Relaxed structures: NbRuSi

In NbRuSi, a fraction x of the Ru atoms was replaced by Co. Every composition used one cell of 9 atoms with 3 of these sites, and the atoms and the lattice relaxed.

Nb3CoRu2Si3 (Amm2), unstable to distortion according to a learned potential, relaxed in PBEsol (VASP):
{"group": "Amm2", "cell": {"a": 3.72, "b": 10.925, "c": 6.212}, "sites": [["Co", "2b", 0.5, 0, 0.7532], ["Nb", "2a", 0, 0, 0.4196], ["Nb", "4d", 0, 0.2114, 0.7928], ["Ru", "4e", 0.5, 0.122, 0.1215], ["Si", "2a", 0, 0, 0.985], ["Si", "4e", 0.5, 0.1623, 0.5068]]}

Nb3Co2RuSi3 (Amm2), spin-polarized, relaxed in PBEsol (VASP):
{"group": "Amm2", "cell": {"a": 3.674, "b": 10.675, "c": 6.228}, "sites": [["Co", "4e", 0.5, 0.1226, 0.1232], ["Nb", "2a", 0, 0, 0.4184], ["Nb", "4d", 0, 0.2094, 0.7888], ["Ru", "2b", 0.5, 0, 0.7574], ["Si", "2a", 0, 0, 0.0106], ["Si", "4e", 0.5, 0.1703, 0.4947]]}

NbCoSi (P-62m), relaxed in r2SCAN (VASP):
{"group": "P-62m", "cell": {"a": 6.155, "c": 3.633}, "sites": [["Co", "3g", 0, 0.7542, 0.5], ["Nb", "3f", 0, 0.4176, 0], ["Si", "1a", 0, 0, 0], ["Si", "2d", "1/3", "2/3", 0.5]]}
